Relaxed structures: Ga5Al2As4Sb3

One point defect at a time was put into Ga5Al2As4Sb3: Sb-on-Al antisite (next to 3 As and 1 Sb); Sb-on-Ga antisite (site 5 of 5); As vacancy (site 2 of 4). The perfect cell has 42 atoms. Its lattice was held, and the atoms relaxed.

Ga5Al2As4Sb3 (P1), relaxed in r2SCAN:
42
Lattice="0.0009 -7.2035 -0.0003 -6.2389 -3.601 0.0003 -2.0778 -1.2014 -23.7938" pbc="T T T"
Sb -4.158 -7.204 -22.835
Sb -6.238 -3.602 -22.835
Sb -2.078 -3.603 -22.835
Al -4.157 -7.204 -20.158
Al -6.237 -3.602 -20.158
Al -2.078 -3.602 -20.158
As -6.237 -6.003 -19.414
As -2.078 -6.003 -19.414
As -4.158 -2.401 -19.414
Ga -6.237 -6.003 -16.938
Ga -2.078 -6.003 -16.938
Ga -4.158 -2.401 -16.938
As -6.237 -8.404 -16.177
As -4.158 -4.803 -16.177
As -2.078 -1.201 -16.177
Al -6.237 -8.404 -13.718
Al -4.158 -4.803 -13.718
Al -2.079 -1.201 -13.718
Sb -4.158 -7.204 -12.724
Sb -6.238 -3.602 -12.723
Sb -2.078 -3.602 -12.724
Ga -4.158 -7.203 -10.074
Ga -6.238 -3.601 -10.074
Ga -2.079 -3.602 -10.074
As -6.238 -6.003 -9.31
As -2.078 -6.003 -9.31
As -4.158 -2.401 -9.31
Ga -6.238 -6.003 -6.853
Ga -2.078 -6.003 -6.853
Ga -4.159 -2.401 -6.853
As -6.238 -8.404 -6.085
As -4.158 -4.803 -6.085
As -2.079 -1.201 -6.085
Ga -6.238 -8.403 -3.641
Ga -2.079 -8.403 -3.641
Ga -4.159 -4.801 -3.641
Sb -4.157 -7.204 -2.656
Sb -6.237 -3.602 -2.656
Sb -2.077 -3.602 -2.656
Ga -4.16 -7.202 -0.025
Ga -0.001 -7.203 -0.025
Ga -2.081 -3.601 -0.025

Ga5Al2As4Sb3 (P1), relaxed in PBEsol:
42
Lattice="0.0004 -7.1872 -0.0007 -6.2245 -3.5932 0.0007 -2.0711 -1.1999 -23.7304" pbc="T T T"
Sb -4.146 -7.189 -22.773
Sb -6.222 -3.596 -22.773
Sb -2.072 -3.596 -22.773
Al -4.146 -7.188 -20.103
Al -6.221 -3.595 -20.102
Al -2.071 -3.595 -20.103
As -6.221 -5.99 -19.361
As -2.071 -5.991 -19.361
As -4.146 -2.397 -19.361
Ga -6.222 -5.99 -16.888
Ga -2.072 -5.991 -16.888
Ga -4.147 -2.397 -16.888
As -6.222 -8.386 -16.137
As -4.147 -4.793 -16.137
As -2.072 -1.199 -16.137
Al -6.222 -8.386 -13.681
Al -4.148 -4.793 -13.681
Al -2.073 -1.199 -13.681
Sb -4.147 -7.188 -12.683
Sb -6.222 -3.595 -12.682
Sb -2.073 -3.595 -12.683
Ga -4.148 -7.188 -10.042
Ga -6.223 -3.594 -10.041
Ga -2.073 -3.594 -10.042
As -6.223 -5.99 -9.287
As -2.073 -5.99 -9.288
As -4.148 -2.396 -9.287
Ga -6.223 -5.99 -6.834
Ga -2.073 -5.99 -6.835
Ga -4.148 -2.396 -6.834
As -6.223 -8.386 -6.077
As -4.148 -4.792 -6.077
As -2.074 -1.199 -6.077
Ga -6.224 -8.384 -3.638
Ga -4.149 -4.791 -3.638
Ga -2.074 -1.197 -3.638
Sb -4.148 -7.187 -2.648
Sb -6.223 -3.594 -2.648
Sb -2.073 -3.594 -2.648
Ga -6.225 -10.78 -0.028
Ga -4.151 -7.186 -0.028
Ga -2.076 -3.593 -0.028

A neutral Sb-on-Al antisite (next to 3 As and 1 Sb) in Ga5Al2As4Sb3 (P1), 42-atom cell, spin-polarized, relaxed in r2SCAN:
42
Lattice="0.0009 -7.2035 -0.0003 -6.2389 -3.601 0.0003 -2.0778 -1.2014 -23.7938" pbc="T T T"
Sb -4.157 -7.205 -22.857
Sb -6.238 -3.603 -22.857
Sb -2.077 -3.603 -22.939
Al -4.158 -7.203 -20.197
Al -6.238 -3.603 -20.197
Sb -2.078 -3.602 -20.04
As -4.415 -9.456 -19.357
As -2.077 -6.301 -19.357
As -5.979 -5.855 -19.354
Ga -4.195 -9.583 -16.903
Ga -6.2 -5.981 -16.901
Ga -2.078 -6.046 -16.903
As -6.264 -8.389 -16.161
As -4.131 -4.787 -16.161
As -2.079 -1.232 -16.161
Al -6.251 -8.397 -13.703
Al -4.145 -4.795 -13.703
Al -2.079 -1.216 -13.703
Sb -4.158 -7.204 -12.729
Sb -6.238 -3.602 -12.728
Sb -2.079 -3.602 -12.689
Ga -4.158 -7.203 -10.078
Ga -6.238 -3.601 -10.078
Ga -2.078 -3.601 -10.052
As -4.16 -9.603 -9.312
As -6.234 -6.001 -9.311
As -2.078 -6.006 -9.312
Ga -4.161 -9.603 -6.858
Ga -6.235 -6.001 -6.858
Ga -2.079 -6.006 -6.858
As -6.24 -8.403 -6.098
As -4.157 -4.801 -6.097
As -2.079 -1.203 -6.098
Ga -6.238 -8.403 -3.655
Ga -4.157 -4.801 -3.654
Ga -2.079 -1.201 -3.655
Sb -4.158 -7.203 -2.69
Sb -6.238 -3.602 -2.689
Sb -2.077 -3.601 -2.687
Ga -6.239 -10.774 -0.062
Ga -4.132 -7.219 -0.062
Ga -2.106 -3.617 -0.061

A neutral Sb-on-Al antisite (next to 3 As and 1 Sb) in Ga5Al2As4Sb3 (P1), 42-atom cell, spin-polarized, relaxed in PBEsol:
42
Lattice="0.0004 -7.1872 -0.0007 -6.2245 -3.5932 0.0007 -2.0711 -1.1999 -23.7304" pbc="T T T"
Sb -2.071 -3.596 -22.898
Sb -4.147 -7.19 -22.804
Sb -6.222 -3.596 -22.803
Al -4.147 -7.188 -20.154
Al -6.222 -3.596 -20.154
Sb -2.071 -3.594 -20.012
As -4.383 -9.448 -19.297
As -2.072 -6.264 -19.297
As -5.984 -5.853 -19.292
Ga -4.177 -9.566 -16.84
Ga -6.19 -5.972 -16.836
Ga -2.071 -6.025 -16.84
As -6.245 -8.373 -16.114
As -4.122 -4.778 -16.113
As -2.072 -1.226 -16.114
Al -6.235 -8.379 -13.654
Al -4.135 -4.785 -13.654
Al -2.073 -1.213 -13.655
Sb -4.148 -7.188 -12.679
Sb -6.223 -3.595 -12.678
Sb -2.073 -3.595 -12.639
Ga -4.148 -7.188 -10.034
Ga -6.223 -3.594 -10.033
Ga -2.073 -3.594 -10.006
As -4.151 -9.582 -9.29
As -6.219 -5.988 -9.289
As -2.073 -5.994 -9.29
Ga -4.151 -9.582 -6.837
Ga -6.221 -5.988 -6.836
Ga -2.074 -5.993 -6.837
As -6.226 -8.385 -6.094
As -4.147 -4.791 -6.094
As -2.074 -1.201 -6.094
Ga -6.224 -8.386 -3.658
Ga -4.146 -4.79 -3.657
Ga -2.075 -1.198 -3.658
Sb -4.149 -7.187 -2.693
Sb -6.223 -3.595 -2.692
Sb -2.072 -3.593 -2.69
Ga -6.225 -10.748 -0.077
Ga -4.121 -7.205 -0.078
Ga -2.104 -3.611 -0.075

A neutral Sb-on-Ga antisite (site 5 of 5) in Ga5Al2As4Sb3 (P1), 42-atom cell, spin-polarized, relaxed in r2SCAN:
42
Lattice="0.0009 -7.2035 -0.0003 -6.2389 -3.601 0.0003 -2.0778 -1.2014 -23.7938" pbc="T T T"
Sb -4.155 -7.204 -22.871
Sb -6.237 -3.602 -22.872
Sb -2.077 -3.603 -22.872
Al -4.177 -7.216 -20.212
Al -6.218 -3.614 -20.212
Al -2.078 -3.58 -20.213
As -2.078 -6.004 -19.532
As -6.238 -6.004 -19.449
As -4.159 -2.402 -19.449
Ga -4.158 -9.604 -16.992
Ga -6.238 -6.004 -16.992
Sb -2.077 -6.003 -16.811
As -5.963 -8.246 -16.115
As -4.431 -4.645 -16.119
As -2.078 -1.515 -16.119
Al -6.195 -8.379 -13.679
Al -4.201 -4.778 -13.682
Al -2.079 -1.25 -13.682
Sb -6.268 -10.788 -12.695
Sb -4.127 -7.186 -12.695
Sb -2.079 -3.637 -12.695
Ga -6.249 -10.798 -10.041
Ga -4.146 -7.197 -10.041
Ga -2.079 -3.615 -10.041
As -6.238 -6.003 -9.307
As -2.079 -6.003 -9.275
As -4.159 -2.401 -9.307
Ga -6.238 -6.002 -6.85
Ga -2.078 -6.002 -6.828
Ga -4.158 -2.401 -6.85
As -6.234 -8.402 -6.081
As -4.161 -4.8 -6.081
As -2.079 -1.203 -6.081
Ga -6.235 -8.402 -3.637
Ga -4.161 -4.801 -3.637
Ga -2.08 -1.203 -3.637
Sb -6.24 -10.804 -2.675
Sb -4.157 -7.203 -2.675
Sb -2.079 -3.604 -2.675
Ga -6.239 -3.602 -0.05
Ga -2.08 -3.601 -0.05
Ga -4.157 -7.202 -0.05

A neutral Sb-on-Ga antisite (site 5 of 5) in Ga5Al2As4Sb3 (P1), 42-atom cell, spin-polarized, relaxed in PBEsol:
42
Lattice="0.0004 -7.1872 -0.0007 -6.2245 -3.5932 0.0007 -2.0711 -1.1999 -23.7304" pbc="T T T"
Sb -6.222 -10.781 -22.815
Sb -4.142 -7.188 -22.814
Sb -2.071 -3.599 -22.815
Al -4.166 -7.2 -20.164
Al -6.202 -3.607 -20.164
Al -2.072 -3.573 -20.164
As -2.071 -5.991 -19.483
As -6.222 -5.992 -19.409
As -4.148 -2.398 -19.409
Ga -4.148 -9.583 -16.963
Ga -6.222 -5.992 -16.962
Sb -2.07 -5.989 -16.774
As -5.966 -8.239 -16.071
As -4.399 -4.646 -16.078
As -2.071 -1.491 -16.078
Al -6.185 -8.364 -13.627
Al -4.185 -4.771 -13.633
Al -2.073 -1.241 -13.633
Sb -6.25 -10.766 -12.646
Sb -4.118 -7.171 -12.645
Sb -2.074 -3.626 -12.646
Ga -6.233 -10.776 -9.99
Ga -4.138 -7.182 -9.99
Ga -2.074 -3.606 -9.991
As -6.223 -5.99 -9.28
As -4.149 -2.396 -9.28
As -2.074 -5.99 -9.25
Ga -6.223 -5.989 -6.822
Ga -2.072 -5.989 -6.801
Ga -4.148 -2.396 -6.822
As -6.219 -8.383 -6.073
As -4.151 -4.79 -6.075
As -2.073 -1.201 -6.075
Ga -6.221 -8.384 -3.636
Ga -4.152 -4.791 -3.637
Ga -2.075 -1.201 -3.637
Sb -6.226 -10.781 -2.672
Sb -4.147 -7.186 -2.671
Sb -2.075 -3.596 -2.672
Ga -4.146 -7.185 -0.057
Ga -6.224 -3.595 -0.057
Ga -2.076 -3.592 -0.058

A neutral As vacancy (site 2 of 4) in Ga5Al2As4Sb3 (P1), 42-atom cell, relaxed in r2SCAN:
41
Lattice="0.0009 -7.2035 -0.0003 -6.2389 -3.601 0.0003 -2.0778 -1.2014 -23.7938" pbc="T T T"
Sb -6.274 -10.784 -22.878
Sb -4.19 -7.186 -22.854
Sb -2.112 -3.586 -22.859
Al -4.153 -7.208 -20.151
Al -6.233 -3.602 -20.165
Al -2.073 -3.606 -20.16
As -6.232 -6.005 -19.392
As -2.07 -6.007 -19.391
As -4.144 -2.411 -19.384
Ga -6.206 -6.014 -16.897
Ga -2.05 -6.026 -16.896
Ga -4.117 -2.427 -16.883
As -6.194 -8.429 -16.131
As -4.13 -4.84 -16.082
As -2.034 -1.208 -16.082
Al -6.109 -8.478 -13.66
Al -4.15 -4.902 -13.584
Al -1.991 -1.16 -13.585
Sb -2.012 -3.641 -12.776
Sb -4.098 -7.295 -12.49
Sb -6.13 -3.609 -12.49
Ga -1.609 -3.87 -10.223
Ga -4.129 -7.475 -9.727
Ga -5.996 -3.491 -9.727
As -2.06 -6.062 -9.283
As -6.171 -5.988 -9.282
Ga -4.433 -9.449 -7.487
Ga -6.383 -5.939 -6.854
Ga -2.208 -5.911 -6.854
As -2.286 -8.364 -6.248
As -6.349 -8.341 -6.164
As -4.3 -4.645 -6.247
Ga -2.197 -8.386 -3.794
Ga -4.234 -4.708 -3.794
Ga -6.27 -8.385 -3.721
Sb -6.34 -10.79 -2.736
Sb -4.222 -7.122 -2.737
Sb -2.141 -3.567 -2.734
Ga -4.191 -7.172 -0.086
Ga -0.043 -7.191 -0.084
Ga -2.113 -3.585 -0.082

A neutral As vacancy (site 2 of 4) in Ga5Al2As4Sb3 (P1), 42-atom cell, relaxed in PBEsol:
41
Lattice="0.0004 -7.1872 -0.0007 -6.2245 -3.5932 0.0007 -2.0711 -1.1999 -23.7304" pbc="T T T"
Sb -6.261 -10.76 -22.819
Sb -4.18 -7.171 -22.791
Sb -2.107 -3.58 -22.799
Al -4.14 -7.193 -20.092
Al -6.215 -3.594 -20.109
Al -2.065 -3.598 -20.104
As -6.215 -5.992 -19.337
As -2.062 -5.994 -19.335
As -4.13 -2.406 -19.326
Ga -6.191 -5.998 -16.842
Ga -2.045 -6.011 -16.842
Ga -4.104 -2.422 -16.826
As -6.179 -8.409 -16.084
As -4.12 -4.829 -16.032
As -2.028 -1.202 -16.032
Al -6.086 -8.463 -13.614
Al -1.983 -8.333 -13.537
Al -4.148 -4.894 -13.536
Sb -2.006 -3.631 -12.744
Sb -4.087 -7.28 -12.424
Sb -6.112 -3.598 -12.421
Ga -1.624 -3.848 -10.185
Ga -4.122 -7.505 -9.677
Ga -5.947 -3.456 -9.672
As -2.051 -6.067 -9.273
As -6.134 -5.969 -9.272
Ga -4.417 -9.436 -7.479
Ga -6.373 -5.925 -6.844
Ga -2.209 -5.898 -6.844
As -2.291 -8.348 -6.258
As -4.294 -4.629 -6.254
As -6.335 -8.325 -6.17
Ga -2.2 -8.37 -3.808
Ga -4.228 -4.693 -3.806
Ga -6.255 -8.369 -3.731
Sb -6.329 -10.773 -2.734
Sb -4.209 -7.104 -2.735
Sb -2.132 -3.564 -2.733
Ga -4.184 -7.154 -0.094
Ga -0.049 -7.175 -0.093
Ga -2.112 -3.576 -0.09
